Relaxed structures: TaFeSb

Films of TaFeSb with (110) faces were cut to different thicknesses. Each has the bulk's composition, and bare surfaces. Indices refer to the conventional cell of the ordered crystal (F-43m). The in-plane lattice was held at the bulk's, and all atoms relaxed.

The (110) surface of TaFeSb (F-43m), 4.2 Å film, relaxed in r2SCAN (VASP):
6
Lattice="5.9166 0 0 0 4.1837 0 0 0 15.0819" pbc="T T F"
Sb 0.066 2.092 6.235
Fe 4.411 0 6.639
Ta 2.918 2.092 6.727
Ta 5.877 0 8.355
Fe 1.453 2.092 8.443
Sb 3.025 0 8.847

The (110) surface of TaFeSb (F-43m), 4.2 Å film, relaxed in PBEsol (VASP):
6
Lattice="5.8878 0 0 0 4.1633 0 0 0 15.0819" pbc="T T F"
Sb 0.062 2.082 6.244
Fe 4.383 0 6.646
Ta 2.915 2.082 6.721
Ta 5.859 0 8.361
Fe 1.439 2.082 8.436
Sb 3.006 0 8.838

The (110) surface of TaFeSb (F-43m), 6.2 Å film, relaxed in r2SCAN (VASP):
9
Lattice="5.9166 0 0 0 4.1837 0 0 0 17.1638" pbc="T T F"
Sb 0.069 2.092 6.34
Fe 4.402 0 6.61
Ta 2.952 2.092 6.596
Sb 2.909 0 8.582
Ta 5.84 0 8.582
Fe 1.551 2.092 8.582
Fe 4.402 0 10.554
Ta 2.952 2.092 10.567
Sb 0.069 2.092 10.824

The (110) surface of TaFeSb (F-43m), 6.2 Å film, relaxed in PBEsol (VASP):
9
Lattice="5.8878 0 0 0 4.1633 0 0 0 17.1638" pbc="T T F"
Sb 0.065 2.082 6.351
Fe 4.384 0 6.624
Ta 2.943 2.082 6.597
Sb 2.889 0 8.582
Ta 5.816 0 8.582
Fe 1.535 2.082 8.582
Fe 4.384 0 10.54
Ta 2.943 2.082 10.567
Sb 0.065 2.082 10.813

The (110) surface of TaFeSb (F-43m), 8.3 Å film, relaxed in r2SCAN (VASP):
12
Lattice="5.9166 0 0 0 4.1837 0 0 0 19.2456" pbc="T T F"
Sb 0.087 2.092 6.285
Fe 4.392 0 6.625
Ta 2.968 2.092 6.627
Ta 5.875 0 8.488
Fe 1.502 2.092 8.54
Sb 2.925 0 8.656
Sb 5.884 2.092 10.59
Fe 4.46 0 10.706
Ta 2.917 2.092 10.758
Ta 0.01 0 12.619
Fe 1.434 2.092 12.621
Sb 3.046 0 12.961

The (110) surface of TaFeSb (F-43m), 8.3 Å film, relaxed in PBEsol (VASP):
12
Lattice="5.8878 0 0 0 4.1633 0 0 0 19.2456" pbc="T T F"
Sb 0.078 2.082 6.301
Fe 4.372 0 6.641
Ta 2.958 2.082 6.632
Ta 5.85 0 8.496
Fe 1.495 2.082 8.543
Sb 2.911 0 8.665
Sb 5.855 2.082 10.58
Fe 4.439 0 10.703
Ta 2.906 2.082 10.749
Ta 0.014 0 12.614
Fe 1.428 2.082 12.604
Sb 3.022 0 12.944

The (110) surface of TaFeSb (F-43m), 10.4 Å film, relaxed in r2SCAN (VASP):
15
Lattice="5.9166 0 0 0 4.1837 0 0 0 21.3275" pbc="T T F"
Sb 0.084 2.092 6.298
Fe 4.397 0 6.608
Ta 2.959 2.092 6.609
Ta 5.868 0 8.509
Sb 2.925 0 8.615
Fe 1.513 2.092 8.552
Fe 4.432 0 10.664
Sb 0.005 2.092 10.664
Ta 2.968 2.092 10.664
Sb 2.925 0 12.713
Ta 5.868 0 12.819
Fe 1.513 2.092 12.776
Fe 4.397 0 14.72
Ta 2.959 2.092 14.718
Sb 0.084 2.092 15.03

The (110) surface of TaFeSb (F-43m), 10.4 Å film, relaxed in PBEsol (VASP):
15
Lattice="5.8878 0 0 0 4.1633 0 0 0 21.3275" pbc="T T F"
Sb 0.082 2.082 6.317
Fe 4.376 0 6.629
Ta 2.952 2.082 6.623
Ta 5.84 0 8.519
Sb 2.906 0 8.629
Fe 1.501 2.082 8.558
Fe 4.411 0 10.664
Sb 0.008 2.082 10.664
Ta 2.954 2.082 10.664
Sb 2.906 0 12.699
Ta 5.84 0 12.808
Fe 1.501 2.082 12.769
Fe 4.376 0 14.699
Ta 2.952 2.082 14.705
Sb 0.082 2.082 15.011
